Relaxed structures: C4N5Se3

Biaxial strain was applied to C4N5Se3 in the (001) plane. Positive strain is tensile. The atoms and the rest of the lattice relaxed, so that the only stress is the imposed one.

C4N5Se3 (P-1), relaxed in r2SCAN+rVV10:
{"group": "P-1", "cell": {"a": 4.234, "b": 8.567, "c": 10.09, "alpha": 70.94, "beta": 88.94, "gamma": 85.27}, "sites": [["C", "2i", 0.2041, 0.7877, 0.6704], ["C", "2i", 0.3194, 0.6692, 0.8005], ["C", "2i", 0.4116, 0.1363, 0.1543], ["C", "2i", 0.4652, 0.9849, 0.7145], ["N", "2i", 0.0505, 0.502, 0.3169], ["N", "2i", 0.2239, 0.0815, 0.0784], ["N", "2i", 0.2732, 0.9435, 0.6277], ["N", "2i", 0.4502, 0.8619, 0.3141], ["N", "2i", 0.49, 0.2955, 0.1133], ["Se", "2i", 0.0498, 0.2962, 0.4372], ["Se", "2i", 0.1747, 0.4572, 0.8401], ["Se", "2i", 0.2035, 0.8638, 0.1717]]}

C4N5Se3 (P-1), -2% biaxial strain in the (001) plane, relaxed in r2SCAN+D3(BJ):
{"group": "P-1", "cell": {"a": 4.188, "b": 8.41, "c": 10.262, "alpha": 109.0, "beta": 90.06, "gamma": 94.5}, "sites": [["C", "2i", 0.204, 0.2123, 0.6699], ["C", "2i", 0.3168, 0.3314, 0.8], ["C", "2i", 0.4106, 0.8661, 0.1547], ["C", "2i", 0.4699, 0.0116, 0.7138], ["N", "2i", 0.0562, 0.4933, 0.3154], ["N", "2i", 0.2224, 0.9221, 0.0785], ["N", "2i", 0.2766, 0.0543, 0.6271], ["N", "2i", 0.4405, 0.1435, 0.3149], ["N", "2i", 0.4923, 0.705, 0.1136], ["Se", "2i", 0.0515, 0.7003, 0.4367], ["Se", "2i", 0.1697, 0.546, 0.8409], ["Se", "2i", 0.1955, 0.1422, 0.1718]]}

C4N5Se3 (P-1), -2% biaxial strain in the (001) plane, relaxed in rVV10:
{"group": "P-1", "cell": {"a": 4.211, "b": 8.396, "c": 10.31, "alpha": 109.12, "beta": 90.5, "gamma": 95.43}, "sites": [["C", "2i", 0.2101, 0.211, 0.6682], ["C", "2i", 0.3232, 0.3309, 0.7995], ["C", "2i", 0.4052, 0.8674, 0.1543], ["C", "2i", 0.4749, 0.009, 0.7125], ["N", "2i", 0.0496, 0.4914, 0.3175], ["N", "2i", 0.2175, 0.9217, 0.0765], ["N", "2i", 0.2813, 0.0518, 0.6251], ["N", "2i", 0.4372, 0.1472, 0.318], ["N", "2i", 0.4869, 0.7052, 0.113], ["Se", "2i", 0.0452, 0.7022, 0.4419], ["Se", "2i", 0.1778, 0.5488, 0.8433], ["Se", "2i", 0.1896, 0.1467, 0.1715]]}

C4N5Se3 (P-1), -2% biaxial strain in the (001) plane, relaxed in r2SCAN+rVV10:
{"group": "P-1", "cell": {"a": 4.148, "b": 8.393, "c": 10.228, "alpha": 71.03, "beta": 89.66, "gamma": 85.23}, "sites": [["C", "2i", 0.2032, 0.7876, 0.6697], ["C", "2i", 0.3155, 0.6684, 0.8002], ["C", "2i", 0.4106, 0.1341, 0.1544], ["C", "2i", 0.4701, 0.9884, 0.7137], ["N", "2i", 0.0589, 0.5073, 0.3153], ["N", "2i", 0.2217, 0.0781, 0.078], ["N", "2i", 0.2762, 0.9459, 0.6266], ["N", "2i", 0.4398, 0.8563, 0.3152], ["N", "2i", 0.493, 0.2954, 0.113], ["Se", "2i", 0.0517, 0.3001, 0.4374], ["Se", "2i", 0.1669, 0.4537, 0.8416], ["Se", "2i", 0.1946, 0.8577, 0.1716]]}

C4N5Se3 (P-1), -1% biaxial strain in the (001) plane, relaxed in r2SCAN+D3(BJ):
{"group": "P-1", "cell": {"a": 4.231, "b": 8.496, "c": 10.193, "alpha": 70.98, "beta": 89.72, "gamma": 85.5}, "sites": [["C", "2i", 0.204, 0.788, 0.6703], ["C", "2i", 0.3182, 0.6693, 0.8002], ["C", "2i", 0.4113, 0.1348, 0.1545], ["C", "2i", 0.4673, 0.9868, 0.7143], ["N", "2i", 0.0532, 0.5038, 0.316], ["N", "2i", 0.2235, 0.0794, 0.0786], ["N", "2i", 0.2748, 0.9447, 0.6277], ["N", "2i", 0.4456, 0.8593, 0.3144], ["N", "2i", 0.4912, 0.2948, 0.1136], ["Se", "2i", 0.0512, 0.2976, 0.4364], ["Se", "2i", 0.1726, 0.4562, 0.8403], ["Se", "2i", 0.1995, 0.8608, 0.1719]]}

C4N5Se3 (P-1), -1% biaxial strain in the (001) plane, relaxed in rVV10:
{"group": "P-1", "cell": {"a": 4.254, "b": 8.481, "c": 10.233, "alpha": 109.11, "beta": 90.15, "gamma": 95.43}, "sites": [["C", "2i", 0.2103, 0.2107, 0.6687], ["C", "2i", 0.3248, 0.3303, 0.7999], ["C", "2i", 0.4057, 0.8665, 0.154], ["C", "2i", 0.4724, 0.0106, 0.7131], ["N", "2i", 0.046, 0.4943, 0.3184], ["N", "2i", 0.2185, 0.9203, 0.0763], ["N", "2i", 0.2796, 0.0529, 0.6258], ["N", "2i", 0.4425, 0.1445, 0.3172], ["N", "2i", 0.4857, 0.7055, 0.1128], ["Se", "2i", 0.0447, 0.7044, 0.4419], ["Se", "2i", 0.1809, 0.5468, 0.8426], ["Se", "2i", 0.1938, 0.144, 0.1713]]}

C4N5Se3 (P-1), -1% biaxial strain in the (001) plane, relaxed in r2SCAN+rVV10:
{"group": "P-1", "cell": {"a": 4.191, "b": 8.479, "c": 10.158, "alpha": 71.0, "beta": 89.31, "gamma": 85.24}, "sites": [["C", "2i", 0.2039, 0.7877, 0.6701], ["C", "2i", 0.3176, 0.6688, 0.8004], ["C", "2i", 0.4109, 0.1352, 0.1543], ["C", "2i", 0.4679, 0.9866, 0.7141], ["N", "2i", 0.0547, 0.5045, 0.3162], ["N", "2i", 0.2226, 0.0797, 0.0781], ["N", "2i", 0.2751, 0.9447, 0.6272], ["N", "2i", 0.4448, 0.8591, 0.3146], ["N", "2i", 0.4914, 0.2954, 0.1131], ["Se", "2i", 0.0504, 0.2981, 0.4374], ["Se", "2i", 0.1707, 0.4555, 0.8409], ["Se", "2i", 0.1988, 0.8606, 0.1716]]}

C4N5Se3 (P-1), +1% biaxial strain in the (001) plane, relaxed in r2SCAN+D3(BJ):
{"group": "P-1", "cell": {"a": 4.317, "b": 8.667, "c": 10.078, "alpha": 70.76, "beta": 89.05, "gamma": 85.51}, "sites": [["C", "2i", 0.2041, 0.7885, 0.6709], ["C", "2i", 0.3212, 0.6702, 0.8003], ["C", "2i", 0.4137, 0.1371, 0.1547], ["C", "2i", 0.4613, 0.9836, 0.7149], ["N", "2i", 0.0446, 0.4986, 0.3173], ["N", "2i", 0.2273, 0.083, 0.0792], ["N", "2i", 0.2709, 0.9428, 0.6286], ["N", "2i", 0.4569, 0.8646, 0.3134], ["N", "2i", 0.4895, 0.2949, 0.1142], ["Se", "2i", 0.0493, 0.2938, 0.4361], ["Se", "2i", 0.1803, 0.4598, 0.8389], ["Se", "2i", 0.2096, 0.8671, 0.1721]]}

C4N5Se3 (P-1), +1% biaxial strain in the (001) plane, relaxed in rVV10:
{"group": "P-1", "cell": {"a": 4.34, "b": 8.653, "c": 10.089, "alpha": 70.76, "beta": 89.43, "gamma": 84.57}, "sites": [["C", "2i", 0.2096, 0.7899, 0.6694], ["C", "2i", 0.3278, 0.6707, 0.8001], ["C", "2i", 0.4077, 0.1357, 0.1538], ["C", "2i", 0.4657, 0.9863, 0.7142], ["N", "2i", 0.0382, 0.5004, 0.32], ["N", "2i", 0.2213, 0.0832, 0.0765], ["N", "2i", 0.2746, 0.9454, 0.627], ["N", "2i", 0.4552, 0.8606, 0.3157], ["N", "2i", 0.4834, 0.2947, 0.113], ["Se", "2i", 0.0443, 0.2915, 0.4417], ["Se", "2i", 0.1885, 0.4567, 0.841], ["Se", "2i", 0.2042, 0.862, 0.1711]]}

C4N5Se3 (P-1), +1% biaxial strain in the (001) plane, relaxed in r2SCAN+rVV10:
{"group": "P-1", "cell": {"a": 4.276, "b": 8.65, "c": 10.037, "alpha": 70.81, "beta": 88.63, "gamma": 85.24}, "sites": [["C", "2i", 0.2044, 0.7879, 0.6706], ["C", "2i", 0.3211, 0.6696, 0.8004], ["C", "2i", 0.4128, 0.1376, 0.1544], ["C", "2i", 0.4621, 0.9832, 0.7148], ["N", "2i", 0.0457, 0.4995, 0.3177], ["N", "2i", 0.2259, 0.0835, 0.0786], ["N", "2i", 0.2713, 0.9425, 0.6282], ["N", "2i", 0.4561, 0.8646, 0.3136], ["N", "2i", 0.4891, 0.2957, 0.1136], ["Se", "2i", 0.0484, 0.2944, 0.4372], ["Se", "2i", 0.1789, 0.4589, 0.8393], ["Se", "2i", 0.2087, 0.8671, 0.1717]]}

C4N5Se3 (P-1), +2% biaxial strain in the (001) plane, relaxed in r2SCAN+D3(BJ):
{"group": "P-1", "cell": {"a": 4.36, "b": 8.753, "c": 10.029, "alpha": 70.55, "beta": 88.72, "gamma": 85.51}, "sites": [["C", "2i", 0.2038, 0.7886, 0.6711], ["C", "2i", 0.3221, 0.6705, 0.8002], ["C", "2i", 0.4156, 0.1386, 0.1548], ["C", "2i", 0.4579, 0.9819, 0.7152], ["N", "2i", 0.0405, 0.4962, 0.3178], ["N", "2i", 0.23, 0.0853, 0.0795], ["N", "2i", 0.2685, 0.9419, 0.6291], ["N", "2i", 0.4628, 0.8673, 0.313], ["N", "2i", 0.4893, 0.2954, 0.1145], ["Se", "2i", 0.0486, 0.292, 0.4359], ["Se", "2i", 0.1839, 0.4613, 0.8383], ["Se", "2i", 0.2152, 0.8706, 0.1723]]}

C4N5Se3 (P-1), +2% biaxial strain in the (001) plane, relaxed in rVV10:
{"group": "P-1", "cell": {"a": 4.383, "b": 8.739, "c": 10.03, "alpha": 70.58, "beta": 89.08, "gamma": 84.57}, "sites": [["C", "2i", 0.2089, 0.7901, 0.6697], ["C", "2i", 0.3287, 0.671, 0.8002], ["C", "2i", 0.4095, 0.1371, 0.1538], ["C", "2i", 0.4618, 0.9847, 0.7147], ["N", "2i", 0.0343, 0.498, 0.3205], ["N", "2i", 0.2238, 0.0854, 0.0767], ["N", "2i", 0.2717, 0.9445, 0.6276], ["N", "2i", 0.4619, 0.8632, 0.315], ["N", "2i", 0.4832, 0.295, 0.1133], ["Se", "2i", 0.0443, 0.2896, 0.4414], ["Se", "2i", 0.192, 0.4582, 0.8404], ["Se", "2i", 0.2102, 0.8654, 0.1712]]}

C4N5Se3 (P-1), +2% biaxial strain in the (001) plane, relaxed in r2SCAN+rVV10:
{"group": "P-1", "cell": {"a": 4.319, "b": 8.736, "c": 9.985, "alpha": 70.62, "beta": 88.28, "gamma": 85.25}, "sites": [["C", "2i", 0.2041, 0.788, 0.6708], ["C", "2i", 0.3223, 0.6698, 0.8003], ["C", "2i", 0.4146, 0.1391, 0.1546], ["C", "2i", 0.4584, 0.9815, 0.7152], ["N", "2i", 0.0412, 0.4972, 0.3184], ["N", "2i", 0.2283, 0.0858, 0.079], ["N", "2i", 0.2687, 0.9416, 0.6286], ["N", "2i", 0.4625, 0.8674, 0.313], ["N", "2i", 0.4886, 0.2962, 0.1141], ["Se", "2i", 0.0477, 0.2927, 0.437], ["Se", "2i", 0.1829, 0.4604, 0.8385], ["Se", "2i", 0.2144, 0.8707, 0.1718]]}

C4N5Se3 (P-1), +2% biaxial strain in the (001) plane, other dimensions held, relaxed in r2SCAN+D3(BJ):
{"group": "P-1", "cell": {"a": 4.36, "b": 8.753, "c": 10.16, "alpha": 70.51, "beta": 89.41, "gamma": 85.51}, "sites": [["C", "2i", 0.2038, 0.7888, 0.6716], ["C", "2i", 0.3214, 0.6711, 0.8004], ["C", "2i", 0.4158, 0.138, 0.1549], ["C", "2i", 0.4592, 0.982, 0.7152], ["N", "2i", 0.043, 0.4957, 0.3165], ["N", "2i", 0.2306, 0.0847, 0.0798], ["N", "2i", 0.2697, 0.9419, 0.6294], ["N", "2i", 0.4601, 0.8675, 0.3134], ["N", "2i", 0.4902, 0.2947, 0.1146], ["Se", "2i", 0.0498, 0.292, 0.4345], ["Se", "2i", 0.182, 0.4623, 0.8386], ["Se", "2i", 0.2136, 0.8704, 0.1729]]}

C4N5Se3 (P-1), +2% biaxial strain in the (001) plane, other dimensions held, relaxed in rVV10:
{"group": "P-1", "cell": {"a": 4.383, "b": 8.739, "c": 10.182, "alpha": 70.47, "beta": 89.78, "gamma": 84.58}, "sites": [["C", "2i", 0.2097, 0.7908, 0.6702], ["C", "2i", 0.3287, 0.672, 0.8002], ["C", "2i", 0.4097, 0.1361, 0.154], ["C", "2i", 0.4633, 0.9854, 0.7147], ["N", "2i", 0.0352, 0.4972, 0.3193], ["N", "2i", 0.2246, 0.0844, 0.0771], ["N", "2i", 0.2734, 0.9451, 0.628], ["N", "2i", 0.459, 0.8627, 0.3153], ["N", "2i", 0.4837, 0.2939, 0.1136], ["Se", "2i", 0.0442, 0.2892, 0.4399], ["Se", "2i", 0.1915, 0.4593, 0.8405], ["Se", "2i", 0.2086, 0.8648, 0.1717]]}

C4N5Se3 (P-1), +2% biaxial strain in the (001) plane, other dimensions held, relaxed in r2SCAN+rVV10:
{"group": "P-1", "cell": {"a": 4.318, "b": 8.736, "c": 10.118, "alpha": 70.56, "beta": 88.97, "gamma": 85.25}, "sites": [["C", "2i", 0.2042, 0.7887, 0.6713], ["C", "2i", 0.3218, 0.6708, 0.8003], ["C", "2i", 0.4147, 0.1382, 0.1547], ["C", "2i", 0.4599, 0.9821, 0.7151], ["N", "2i", 0.0434, 0.4963, 0.3172], ["N", "2i", 0.229, 0.0849, 0.0793], ["N", "2i", 0.2702, 0.9421, 0.6289], ["N", "2i", 0.4596, 0.867, 0.3133], ["N", "2i", 0.4892, 0.2951, 0.1143], ["Se", "2i", 0.0487, 0.2922, 0.4356], ["Se", "2i", 0.1814, 0.4616, 0.8387], ["Se", "2i", 0.2127, 0.8701, 0.1723]]}
